Relaxed structures: Fe2Ga3Al3

Biaxial strain was applied to Fe2Ga3Al3 in the (001) plane. Positive strain is tensile. Indices refer to the conventional cell of the ordered crystal (P2/m). On the tetragonal axes of the simpler crystal in which Al and Ga aren't told apart, (001) is of the type {100}. The atoms and the rest of the lattice relaxed, so that the only stress is the imposed one.

Fe2Ga3Al3 (P2/m), +0.5% biaxial strain in the (001) plane, relaxed in PBE (GPAW):
{"group": "P2/m", "cell": {"a": 6.264, "b": 6.513, "c": 6.307, "beta": 90.21}, "sites": [["Al", "1c", 0, 0, 0.5], ["Al", "1f", 0, 0.5, 0.5], ["Al", "4o", 0.3429, 0.2355, 0.3449], ["Fe", "2m", 0.3446, 0, 0.6544], ["Fe", "2n", 0.1559, 0.5, 0.1566], ["Ga", "1d", 0.5, 0, 0], ["Ga", "1e", 0.5, 0.5, 0], ["Ga", "4o", 0.1537, 0.2619, 0.841]]}

Fe2Ga3Al3 (P2/m), +1% biaxial strain in the (001) plane, relaxed in PBE (GPAW):
{"group": "P2/m", "cell": {"a": 6.242, "b": 6.546, "c": 6.339, "beta": 90.21}, "sites": [["Al", "1c", 0, 0, 0.5], ["Al", "1f", 0, 0.5, 0.5], ["Al", "4o", 0.343, 0.2352, 0.3445], ["Fe", "2m", 0.3446, 0, 0.6546], ["Fe", "2n", 0.1559, 0.5, 0.157], ["Ga", "1d", 0.5, 0, 0], ["Ga", "1e", 0.5, 0.5, 0], ["Ga", "4o", 0.1535, 0.2621, 0.8404]]}

Fe2Ga3Al3 (P2/m), +1.5% biaxial strain in the (001) plane, relaxed in PBE (GPAW):
{"group": "P2/m", "cell": {"a": 6.221, "b": 6.578, "c": 6.37, "beta": 90.22}, "sites": [["Al", "1c", 0, 0, 0.5], ["Al", "1f", 0, 0.5, 0.5], ["Al", "4o", 0.3432, 0.235, 0.3441], ["Fe", "2m", 0.3446, 0, 0.6549], ["Fe", "2n", 0.1558, 0.5, 0.1575], ["Ga", "1d", 0.5, 0, 0], ["Ga", "1e", 0.5, 0.5, 0], ["Ga", "4o", 0.1533, 0.2623, 0.8399]]}

Fe2Ga3Al3 (P2/m), +1.5% biaxial strain in the (001) plane, other dimensions held, relaxed in PBE (GPAW):
{"group": "P2/m", "cell": {"a": 6.285, "b": 6.578, "c": 6.37, "beta": 90.2}, "sites": [["Al", "1c", 0, 0, 0.5], ["Al", "1f", 0, 0.5, 0.5], ["Al", "4o", 0.3431, 0.2348, 0.3448], ["Fe", "2m", 0.3443, 0, 0.6549], ["Fe", "2n", 0.1562, 0.5, 0.1573], ["Ga", "1d", 0.5, 0, 0], ["Ga", "1e", 0.5, 0.5, 0], ["Ga", "4o", 0.1534, 0.2625, 0.8405]]}
